Relaxed structures: Ti4N5

Films of Ti4N5 with (100) faces were cut to different thicknesses. Each has the bulk's composition, and bare surfaces. The in-plane lattice was held at the bulk's, and all atoms relaxed.

The (100) surface of Ti4N5 (I4/m), 6.6 Å film, relaxed in r2SCAN:
18
Lattice="6.6616 0 0 0 4.1272 0 0 0 19.0714" pbc="T T F"
N 0.653 2.064 6.541
Ti 0.616 0 6.7
N 5.481 0 7.103
Ti 5.249 2.064 7.257
N 3.404 2.064 7.969
Ti 1.546 2.064 8.448
N 1.246 0 8.535
N 5.905 2.064 9.02
Ti 5.972 0 9.289
Ti 4.02 2.064 9.782
N 4.087 0 10.052
N 2.085 2.064 10.537
Ti 1.785 0 10.623
N 6.589 0 11.103
Ti 4.744 0 11.814
N 4.512 2.064 11.968
Ti 2.715 2.064 12.372
N 2.678 0 12.53

The (100) surface of Ti4N5 (I4/m), 6.6 Å film, relaxed in PBEsol:
18
Lattice="6.6037 0 0 0 4.113 0 0 0 19.0714" pbc="T T F"
N 0.645 2.057 6.557
Ti 0.615 0 6.717
N 5.426 0 7.132
Ti 5.21 2.057 7.276
N 3.374 2.057 7.974
N 1.252 0 8.539
Ti 1.505 2.057 8.473
N 5.874 2.057 9.04
Ti 5.92 0 9.289
Ti 3.985 2.057 9.782
N 4.032 0 10.032
N 2.05 2.057 10.533
Ti 1.797 0 10.599
N 6.531 0 11.097
Ti 4.695 0 11.796
N 4.479 2.057 11.939
Ti 2.687 2.057 12.354
N 2.657 0 12.514

The (100) surface of Ti4N5 (I4/m), 9.9 Å film, relaxed in r2SCAN:
27
Lattice="6.6616 0 0 0 4.1272 0 0 0 22.3726" pbc="T T F"
N 0.617 2.064 6.506
Ti 0.556 0 6.666
N 5.46 0 7.151
Ti 5.225 2.064 7.304
N 3.429 2.064 7.933
Ti 1.612 2.064 8.347
N 1.251 0 8.47
N 5.902 2.064 9.074
Ti 5.979 0 9.36
Ti 4.038 2.064 9.879
N 4.068 0 9.984
Ti 1.975 0 10.421
N 2.102 2.064 10.392
N 0 0 11.186
Ti 4.687 0 11.951
N 4.559 2.064 11.98
N 2.594 0 12.389
Ti 2.623 2.064 12.493
Ti 0.683 0 13.013
N 0.759 2.064 13.299
N 5.41 0 13.902
Ti 5.049 2.064 14.025
N 3.233 2.064 14.44
Ti 1.437 2.064 15.069
N 1.202 0 15.221
Ti 6.106 0 15.707
N 6.044 2.064 15.867

The (100) surface of Ti4N5 (I4/m), 9.9 Å film, relaxed in PBEsol:
27
Lattice="6.6037 0 0 0 4.113 0 0 0 22.3726" pbc="T T F"
N 0.604 2.057 6.534
Ti 0.554 0 6.696
N 5.403 0 7.194
Ti 5.186 2.057 7.333
N 3.393 2.057 7.958
Ti 1.57 2.057 8.387
N 1.252 0 8.487
N 5.87 2.057 9.102
Ti 5.92 0 9.36
Ti 4.002 2.057 9.891
N 4.02 0 9.977
Ti 1.957 0 10.43
N 2.067 2.057 10.411
N 0 0 11.186
Ti 4.647 0 11.943
N 4.537 2.057 11.961
N 2.583 0 12.396
Ti 2.601 2.057 12.482
Ti 0.683 0 13.012
N 0.734 2.057 13.271
N 5.351 0 13.886
Ti 5.033 2.057 13.985
N 3.211 2.057 14.415
Ti 1.418 2.057 15.039
N 1.201 0 15.178
Ti 6.049 0 15.677
N 5.999 2.057 15.839

The (100) surface of Ti4N5 (I4/m), 13.2 Å film, relaxed in r2SCAN:
36
Lattice="6.6616 0 0 0 4.1272 0 0 0 25.6737" pbc="T T F"
N 0.617 2.064 6.482
Ti 0.549 0 6.638
N 5.458 0 7.129
Ti 5.208 2.064 7.284
N 3.413 2.064 7.882
Ti 1.619 2.064 8.317
N 1.241 0 8.447
N 5.88 2.064 9.045
Ti 5.973 0 9.331
N 4.058 0 9.946
Ti 4.013 2.064 9.884
N 2.096 2.064 10.341
Ti 1.948 0 10.422
N 0.024 0 11.147
Ti 4.651 0 11.906
N 4.559 2.064 11.896
N 2.615 0 12.399
Ti 2.641 2.064 12.66
Ti 0.69 0 13.014
N 0.716 2.064 13.275
N 5.433 0 13.778
Ti 5.341 2.064 13.767
N 3.307 2.064 14.527
N 1.235 0 15.333
Ti 1.383 2.064 15.252
N 5.934 2.064 15.728
Ti 5.979 0 15.789
Ti 4.019 2.064 16.343
N 4.113 0 16.629
N 2.09 2.064 17.226
Ti 1.712 0 17.356
N 6.579 0 17.792
Ti 4.785 0 18.389
N 4.535 2.064 18.545
Ti 2.782 2.064 19.036
N 2.714 0 19.191

The (100) surface of Ti4N5 (I4/m), 13.2 Å film, relaxed in PBEsol:
36
Lattice="6.6037 0 0 0 4.113 0 0 0 25.6737" pbc="T T F"
N 0.608 2.057 6.537
Ti 0.554 0 6.693
N 5.404 0 7.188
Ti 5.172 2.057 7.33
N 3.376 2.057 7.937
Ti 1.569 2.057 8.39
N 1.242 0 8.492
N 5.85 2.057 9.09
Ti 5.918 0 9.357
Ti 3.977 2.057 9.899
N 4.009 0 9.959
N 2.06 2.057 10.41
Ti 1.926 0 10.46
N 0.015 0 11.169
Ti 4.631 0 11.907
N 4.538 2.057 11.894
N 2.601 0 12.425
Ti 2.606 2.057 12.603
Ti 0.696 0 13.07
N 0.701 2.057 13.248
N 5.367 0 13.78
Ti 5.274 2.057 13.767
N 3.287 2.057 14.504
Ti 1.376 2.057 15.214
N 1.242 0 15.263
N 5.896 2.057 15.715
Ti 5.929 0 15.775
Ti 3.988 2.057 16.317
N 4.056 0 16.584
N 2.059 2.057 17.181
Ti 1.733 0 17.283
N 6.529 0 17.737
Ti 4.734 0 18.343
N 4.502 2.057 18.486
Ti 2.747 2.057 18.98
N 2.694 0 19.136
